Relaxed structures: MgAl2SnO6

In MgAl2SnO6, every Sn atom was replaced by Si, Ge or Hf. Each began in the structure of MgAl2SnO6, and the atoms and the lattice relaxed within its symmetry.

MgAl2SnO6 (R3), relaxed in PBEsol (VASP):
{"group": "R3", "cell": {"a": 5.025, "c": 13.396}, "sites": [["Al", "3a", 0, 0, 0.2901], ["Al", "3a", 0, 0, 0.7866], ["Mg", "3a", 0, 0, 0.0003], ["O", "9b", 0.0155, 0.3843, 0.5533], ["O", "9b", 0.0158, 0.629, 0.0533], ["Sn", "3a", 0, 0, 0.4985]]}

MgAl2SiO6 (R3), relaxed in PBEsol (VASP):
{"group": "R3", "cell": {"a": 4.79, "c": 13.082}, "sites": [["Al", "3a", 0, 0, 0.2091], ["Al", "3a", 0, 0, 0.7148], ["Mg", "3a", 0, 0, 0.0006], ["O", "9b", 0.001, 0.349, 0.782], ["O", "9b", 0.0571, 0.6901, 0.273], ["Si", "3a", 0, 0, 0.5151]]}

MgAl2SiO6 (R3), relaxed in r2SCAN (VASP):
{"group": "R3", "cell": {"a": 4.771, "c": 13.051}, "sites": [["Al", "3a", 0, 0, 0.2091], ["Al", "3a", 0, 0, 0.7143], ["Mg", "3a", 0, 0, 0.0014], ["O", "9b", 0.0006, 0.3485, 0.782], ["O", "9b", 0.0565, 0.6896, 0.2729], ["Si", "3a", 0, 0, 0.515]]}

MgAl2GeO6 (R3), relaxed in PBEsol (VASP):
{"group": "R3", "cell": {"a": 4.881, "c": 13.239}, "sites": [["Al", "3a", 0, 0, 0.2878], ["Al", "3a", 0, 0, 0.7895], ["Ge", "3a", 0, 0, 0.4896], ["Mg", "3a", 0, 0, 0], ["O", "9b", 0.0042, 0.317, 0.8857], ["O", "9b", 0.0253, 0.6371, 0.0571]]}

MgAl2HfO6 (R3), relaxed in HSE06 (VASP):
{"group": "R3", "cell": {"a": 5.021, "c": 13.275}, "sites": [["Al", "3a", 0, 0, 0.2901], ["Al", "3a", 0, 0, 0.7865], ["Hf", "3a", 0, 0, 0.5021], ["Mg", "3a", 0, 0, 0.0001], ["O", "9b", 0.0132, 0.3864, 0.5521], ["O", "9b", 0.0173, 0.6264, 0.0534]]}

MgAl2GeO6 (R3), held on the lattice of MgAl2SnO6, relaxed in HSE06 (VASP):
{"group": "R3", "cell": {"a": 5.004, "c": 13.387}, "sites": [["Al", "3a", 0, 0, 0.2113], ["Al", "3a", 0, 0, 0.7133], ["Ge", "3a", 0, 0, 0.5111], ["Mg", "3a", 0, 0, 0.9989], ["O", "9b", 0.0163, 0.348, 0.7815], ["O", "9b", 0.0586, 0.6974, 0.2752]]}

MgAl2GeO6 (R3), held on the lattice of MgAl2SnO6, relaxed in PBEsol (VASP):
{"group": "R3", "cell": {"a": 5.025, "c": 13.396}, "sites": [["Al", "3a", 0, 0, 0.2112], ["Al", "3a", 0, 0, 0.7131], ["Ge", "3a", 0, 0, 0.5107], ["Mg", "3a", 0, 0, 0.9983], ["O", "9b", 0.0192, 0.3492, 0.7814], ["O", "9b", 0.0584, 0.6978, 0.2757]]}
